Relaxed structures: Cd4SSe2Te

A uniaxial stress strained Cd4SSe2Te along [001]. Positive strain is tensile. The atoms and the rest of the lattice relaxed, so that the only stress is the imposed one.

Cd4SSe2Te (P-4m2), relaxed in HSE06 (VASP):
{"group": "P-4m2", "cell": {"a": 4.386, "c": 12.294}, "sites": [["Cd", "2g", 0, 0.5, 0.389], ["Cd", "2g", 0, 0.5, 0.858], ["S", "1d", 0, 0, 0.5], ["Se", "2f", 0.5, 0.5, 0.2659], ["Te", "1a", 0, 0, 0]]}

Cd4SSe2Te (P-4m2), -1% uniaxial strain along [001], relaxed in HSE06 (VASP):
{"group": "P-4m2", "cell": {"a": 4.403, "c": 12.171}, "sites": [["Cd", "2g", 0, 0.5, 0.3893], ["Cd", "2g", 0, 0.5, 0.8577], ["S", "1d", 0, 0, 0.5], ["Se", "2f", 0.5, 0.5, 0.2662], ["Te", "1a", 0, 0, 0]]}

Cd4SSe2Te (P-4m2), -1% uniaxial strain along [001], relaxed in PBEsol (VASP):
{"group": "P-4m2", "cell": {"a": 4.365, "c": 12.037}, "sites": [["Cd", "2g", 0, 0.5, 0.3897], ["Cd", "2g", 0, 0.5, 0.8576], ["S", "1d", 0, 0, 0.5], ["Se", "2f", 0.5, 0.5, 0.2664], ["Te", "1a", 0, 0, 0]]}

Cd4SSe2Te (P-4m2), -1% uniaxial strain along [001], relaxed in r2SCAN (VASP):
{"group": "P-4m2", "cell": {"a": 4.406, "c": 12.121}, "sites": [["Cd", "2g", 0, 0.5, 0.3898], ["Cd", "2g", 0, 0.5, 0.8572], ["S", "1d", 0, 0, 0.5], ["Se", "2f", 0.5, 0.5, 0.2668], ["Te", "1a", 0, 0, 0]]}

Cd4SSe2Te (P-4m2), -0.5% uniaxial strain along [001], relaxed in HSE06 (VASP):
{"group": "P-4m2", "cell": {"a": 4.394, "c": 12.233}, "sites": [["Cd", "2g", 0, 0.5, 0.3892], ["Cd", "2g", 0, 0.5, 0.8578], ["S", "1d", 0, 0, 0.5], ["Se", "2f", 0.5, 0.5, 0.266], ["Te", "1a", 0, 0, 0]]}

Cd4SSe2Te (P-4m2), -0.5% uniaxial strain along [001], relaxed in PBEsol (VASP):
{"group": "P-4m2", "cell": {"a": 4.356, "c": 12.098}, "sites": [["Cd", "2g", 0, 0.5, 0.3896], ["Cd", "2g", 0, 0.5, 0.8577], ["S", "1d", 0, 0, 0.5], ["Se", "2f", 0.5, 0.5, 0.2662], ["Te", "1a", 0, 0, 0]]}

Cd4SSe2Te (P-4m2), -0.5% uniaxial strain along [001], relaxed in r2SCAN (VASP):
{"group": "P-4m2", "cell": {"a": 4.397, "c": 12.182}, "sites": [["Cd", "2g", 0, 0.5, 0.3897], ["Cd", "2g", 0, 0.5, 0.8573], ["S", "1d", 0, 0, 0.5], ["Se", "2f", 0.5, 0.5, 0.2666], ["Te", "1a", 0, 0, 0]]}

Cd4SSe2Te (P-4m2), +0.5% uniaxial strain along [001], relaxed in HSE06 (VASP):
{"group": "P-4m2", "cell": {"a": 4.377, "c": 12.356}, "sites": [["Cd", "2g", 0, 0.5, 0.3889], ["Cd", "2g", 0, 0.5, 0.8581], ["S", "1d", 0, 0, 0.5], ["Se", "2f", 0.5, 0.5, 0.2657], ["Te", "1a", 0, 0, 0]]}

Cd4SSe2Te (P-4m2), +0.5% uniaxial strain along [001], relaxed in PBEsol (VASP):
{"group": "P-4m2", "cell": {"a": 4.338, "c": 12.219}, "sites": [["Cd", "2g", 0, 0.5, 0.3894], ["Cd", "2g", 0, 0.5, 0.858], ["S", "1d", 0, 0, 0.5], ["Se", "2f", 0.5, 0.5, 0.2659], ["Te", "1a", 0, 0, 0]]}

Cd4SSe2Te (P-4m2), +0.5% uniaxial strain along [001], relaxed in r2SCAN (VASP):
{"group": "P-4m2", "cell": {"a": 4.379, "c": 12.305}, "sites": [["Cd", "2g", 0, 0.5, 0.3894], ["Cd", "2g", 0, 0.5, 0.8576], ["S", "1d", 0, 0, 0.5], ["Se", "2f", 0.5, 0.5, 0.2663], ["Te", "1a", 0, 0, 0]]}

Cd4SSe2Te (P-4m2), +1% uniaxial strain along [001], relaxed in HSE06 (VASP):
{"group": "P-4m2", "cell": {"a": 4.368, "c": 12.417}, "sites": [["Cd", "2g", 0, 0.5, 0.3888], ["Cd", "2g", 0, 0.5, 0.8582], ["S", "1d", 0, 0, 0.5], ["Se", "2f", 0.5, 0.5, 0.2656], ["Te", "1a", 0, 0, 0]]}

Cd4SSe2Te (P-4m2), +1% uniaxial strain along [001], relaxed in PBEsol (VASP):
{"group": "P-4m2", "cell": {"a": 4.329, "c": 12.28}, "sites": [["Cd", "2g", 0, 0.5, 0.3892], ["Cd", "2g", 0, 0.5, 0.8581], ["S", "1d", 0, 0, 0.5], ["Se", "2f", 0.5, 0.5, 0.2658], ["Te", "1a", 0, 0, 0]]}

Cd4SSe2Te (P-4m2), +1% uniaxial strain along [001], relaxed in r2SCAN (VASP):
{"group": "P-4m2", "cell": {"a": 4.37, "c": 12.366}, "sites": [["Cd", "2g", 0, 0.5, 0.3892], ["Cd", "2g", 0, 0.5, 0.8578], ["S", "1d", 0, 0, 0.5], ["Se", "2f", 0.5, 0.5, 0.2661], ["Te", "1a", 0, 0, 0]]}

Cd4SSe2Te (P-4m2), +1% uniaxial strain along [001], other dimensions held, relaxed in HSE06 (VASP):
{"group": "P-4m2", "cell": {"a": 4.386, "c": 12.417}, "sites": [["Cd", "2g", 0, 0.5, 0.3888], ["Cd", "2g", 0, 0.5, 0.8582], ["S", "1d", 0, 0, 0.5], ["Se", "2f", 0.5, 0.5, 0.2656], ["Te", "1a", 0, 0, 0]]}

Cd4SSe2Te (P-4m2), +1% uniaxial strain along [001], other dimensions held, relaxed in PBEsol (VASP):
{"group": "P-4m2", "cell": {"a": 4.347, "c": 12.28}, "sites": [["Cd", "2g", 0, 0.5, 0.3893], ["Cd", "2g", 0, 0.5, 0.858], ["S", "1d", 0, 0, 0.5], ["Se", "2f", 0.5, 0.5, 0.2659], ["Te", "1a", 0, 0, 0]]}

Cd4SSe2Te (P-4m2), +1% uniaxial strain along [001], other dimensions held, relaxed in r2SCAN (VASP):
{"group": "P-4m2", "cell": {"a": 4.388, "c": 12.366}, "sites": [["Cd", "2g", 0, 0.5, 0.3893], ["Cd", "2g", 0, 0.5, 0.8577], ["S", "1d", 0, 0, 0.5], ["Se", "2f", 0.5, 0.5, 0.2662], ["Te", "1a", 0, 0, 0]]}
